Crystal record: YIrBi (P-62m)

The starting structure is a calculated one from the Open Quantum Materials Database.

How was it computed?
r2SCAN: meta-GGA DFT (our DFT code), gave the structure
HSE06: hybrid DFT (our DFT code), at the r2SCAN geometry
PBEsol: plane-wave DFT (our DFT code), relaxed for itself
PET-OMat-S: machine-learned potential, relaxed for itself

Computing times, on virtual CPUs of a shared AMD EPYC server
Method | k-points | One run
r2SCAN (our DFT code) | 5×5×8 | 59 s on 1 CPU
r2SCAN (VASP) | 5×5×8 | not given
PBEsol (our DFT code) | 5×5×8 | 34 s on 1 CPU
MS0 (VASP) | 5×5×8 | not given
r2SCAN+SOC (our DFT code) | 5×5×8 | 76 s on 2 CPUs
HSE06 (our DFT code) | 5×5×8 | 53 s on 8 CPUs
PET-OMat-S | n/a | under 1 s on 1 CPU
One run is the wall time to compute the 9-atom cell from scratch, at fixed geometry with those k-points, plus any analysis of its bands, orbitals and charges, which differs between methods.

HSE06 tends to make a metal's bands too wide and its moments too large, so a GGA is often nearer to measurement. The density of states is a broadened average over interpolated bands, and can be 20% or more from the value at the Fermi level itself.

Where are the atoms?
The crystal is hexagonal (P-62m). Its primitive cell in POSCAR format:
YIrBi
1.0
7.6123 0 0
-3.8061 6.5924 0
0 0 4.0169
Y Ir Bi
3 3 3
Direct
0.3981 0 0
0.6019 0.6019 0
0 0.3981 0
0 0 0
0.3333 0.6667 0.5
0.6667 0.3333 0.5
0.733 0 0.5
0.267 0.267 0.5
0 0.733 0.5

What does the calculation predict?
Formation energy (eV/atom): r2SCAN gives −0.712, PBEsol gives −0.632, PET-OMat-S gives −0.620
Volume per atom (Å³): r2SCAN gives 22.40, PBEsol gives 21.86, PET-OMat-S gives 22.74
Bulk modulus (GPa): PBEsol gives 119, PET-OMat-S gives 107
Density of states at E_F (states/eV per atom): r2SCAN gives 0.49, HSE06 gives 0.38, PBEsol gives 0.52
Shear modulus (GPa): PBEsol gives 50, PET-OMat-S gives 45
Debye temperature from elasticity (K): PBEsol gives 240, PET-OMat-S gives 228
Highest phonon at Γ (cm⁻¹): PBEsol gives 170, PET-OMat-S gives 163

It has no band gap in r2SCAN. It has none in HSE06 either.

What is known of its stability?
At 0 K, PBEsol finds no imaginary vibration at the zone centre, though PET-OMat-S finds a vibration that is very soft or unstable.